Crystal record: BaSr3Pd4Ag2 (C2)

This crystal was derived from Sr2Pd2Ag (Immm) by replacing 25% of the Sr by Ba in an ordered pattern.

We optimised the atoms and lattice with plane-wave r2SCAN in our DFT code, keeping the symmetry. For comparison we relaxed it with PBEsol (our DFT code) and the machine-learned potential PET-OMAD-S.

Computing times, on virtual CPUs of a shared AMD EPYC server
Method | k-points | One run
r2SCAN (our DFT code) | 6×6×4 | 3.1 min on 1 CPU
PBEsol (our DFT code) | 6×6×4 | 1.7 min on 1 CPU
PET-OMAD-S | n/a | under 1 s on 1 CPU
One run is the wall time to compute the 10-atom cell from scratch, at fixed geometry with those k-points, plus any analysis of its bands, orbitals and charges, which differs between methods.

The density of states is a broadened average over interpolated bands, and can be 20% or more from the value at the Fermi level itself.

The crystal is monoclinic (C2). Its primitive cell in JSON:
{"lattice_angstrom": [[2.9266, -2.3394, 4.5666], [-2.9266, 2.3394, 4.5666], [-5.8566, -4.6831, 0.0]], "species": ["Ba", "Sr", "Sr", "Sr", "Pd", "Pd", "Pd", "Pd", "Ag", "Ag"], "fractional": [[0.7007, 0.7007, 0.0], [0.1981, 0.1981, 0.5], [0.3017, 0.3017, 0.0], [0.8007, 0.8007, 0.5], [0.1314, 0.8709, 0.8671], [0.627, 0.3657, 0.3719], [0.3657, 0.627, 0.6281], [0.8709, 0.1314, 0.1329], [0.7526, 0.2512, 0.7484], [0.2512, 0.7526, 0.2516]]}

Property | Method and value
Formation energy (eV/atom) | r2SCAN gives −0.541, PBEsol gives −0.494, PET-OMAD-S gives −0.482
Volume per atom (Å³) | r2SCAN gives 25.03, PBEsol gives 24.10, PET-OMAD-S gives 24.04
Bulk modulus (GPa) | PBEsol gives 61, PET-OMAD-S gives 57
Density of states within 0.4 eV of E_F (states/eV per atom) | r2SCAN gives 0.35, PBEsol gives 0.39

It has no band gap in r2SCAN. GAM in the program VASP disagrees on the volume per atom, giving 28.05 Å³.

At 0 K, r2SCAN finds no imaginary vibration at the zone centre. Its r2SCAN energy of mixing from Sr2Pd2Ag and Ba2Pd2Ag in the Immm structure is +3 meV/atom.